Cubic PbSrTiZrO6 from first principles

PbSrTiZrO6 was derived from BaSrHfZrO6 (F-43m) by replacing Hf by Ti, then replacing Ba by Pb.

VASP relaxed the cell in PBEsol, with PBE PAW potentials (O, Ti_sv, Sr_sv, Zr_sv, Pb_d), a 520 eV cutoff, Gaussian smearing of 0.02 eV. That geometry also served for the hybrid HSE06 (VASP). A copy was also relaxed with the machine-learned potential SevenNet-l3i5.

Computing times, on virtual CPUs of a shared server
Method | k-points | One run
PBEsol (VASP) | 6×6×6 | 1.8 min on 1 CPU
r2SCAN (VASP) | 6×6×6 | 3.2 min on 1 CPU
HSE06 (VASP) | 3×3×3 | 9 min on 2 CPUs
SevenNet-l3i5 | n/a | under 1 s on 1 CPU
One run is the wall time to compute the 10-atom cell from scratch, at fixed geometry with those k-points, plus any analysis of its bands, orbitals and charges, which differs between methods.

A machine-learned potential finds that this structure, once disturbed, distorts and gains at least 16 meV per atom. Spin-orbit coupling is left out of the properties listed below, though the crystal holds Pb.

The crystal is cubic (F-43m). Its primitive cell in POSCAR format:
PbSrTiZrO6
1.0
-2.8429 -2.8429 4.0204
0 -5.6857 0
2.8429 -2.8429 4.0204
O Sr Zr Pb Ti
6 1 1 1 1
Direct
0.7575 0.2425 0.2425
0.2425 0.7575 0.7575
0.2425 0.7575 0.2425
0.7575 0.2425 0.7575
0.2425 0.2425 0.7575
0.7575 0.7575 0.2425
0.75 0.75 0.75
0.5 0.5 0.5
0.25 0.25 0.25
0 0 0

Zr has 6 O at 2.07 Å; Ti has 6 O at 1.95 Å.

Property | Method and value
Band gap (eV) | PBEsol gives 2.49, HSE06 gives 4.02
Formation energy (eV/atom) | PBEsol gives −2.896, SevenNet-l3i5 gives −2.754
Volume per atom (Å³) | PBEsol gives 13.00, SevenNet-l3i5 gives 13.54
Mean electronic permittivity | PBEsol gives 6.49
Highest TO phonon at Γ (cm⁻¹) | PBEsol gives 832, SevenNet-l3i5 gives 811

In PBEsol the gap is direct; the valence edge is mainly O p; the conduction edge is mainly Ti d and Zr d.

At 0 K, PBEsol finds it unstable, with imaginary vibration at the zone centre (down to 140i cm⁻¹).